HfTi5Ni4Zn2 (I4/mmm)

This crystal was modelled from Ti3Ni2Zn (P4/mmm) by replacing 16.7% of the Ti by Hf in an ordered pattern.

r2SCAN: meta-GGA DFT (VASP), gave the structure
PBEsol: plane-wave DFT (VASP), relaxed for itself
PET-OMat-S: machine-learned potential, relaxed for itself
GAM: plane-wave DFT (VASP), at the r2SCAN geometry

Computing times, on virtual CPUs of a shared Intel Xeon server
Method | k-points | One run
r2SCAN (VASP) | 8×8×8 | 3.6 min on 16 CPUs
PBEsol (VASP) | 8×8×8 | 2.6 min on 6 CPUs
GAM (VASP) | 8×8×8 | 7.6 min on 2 CPUs
PET-OMat-S | n/a | under 1 s on 1 CPU
One run is the wall time to compute the 12-atom cell from scratch, at fixed geometry with those k-points, plus any analysis of its bands, orbitals and charges, which differs between methods.

A machine-learned potential finds that this structure, once disturbed, distorts and gains at least 9 meV per atom. The properties listed below are for a state with no moment on Ni. GAM is a nonseparable gradient functional of the Minnesota family, made for molecules, including those with transition metals. The density of states is a broadened average over interpolated bands, and can be 20% or more from the value at the Fermi level itself.

data_HfTi5Ni4Zn2
_symmetry_space_group_name_H-M 'I4/mmm'
_symmetry_Int_Tables_number 139
_cell_length_a 4.289
_cell_length_b 4.289
_cell_length_c 18.781
_cell_angle_alpha 90
_cell_angle_beta 90
_cell_angle_gamma 90
loop_
_atom_site_label
_atom_site_fract_x
_atom_site_fract_y
_atom_site_fract_z
Hf1 0 0 0
Ti1 0 0 0.5
Ti2 0 0 0.1639
Ti3 0 0 0.3384
Ni1 0 0.5 0.0926
Zn1 0 0.5 0.25

At 0 K, PET-OMat-S finds it unstable, with imaginary vibration in a supercell of 48 atoms (down to 60i cm⁻¹).

Formation energy (eV/atom): r2SCAN gives −0.302, PBEsol gives −0.315, PET-OMat-S gives −0.309
Volume per atom (Å³): r2SCAN gives 14.40, PBEsol gives 14.09, PET-OMat-S gives 14.64
Bulk modulus (GPa): PET-OMat-S gives 137
Density of states within 0.4 eV of E_F (states/eV per atom): r2SCAN gives 1.02, PBEsol gives 1.09, GAM gives 1.16

It has no band gap in r2SCAN, and the states at the Fermi level are mainly Ti d and Ni d.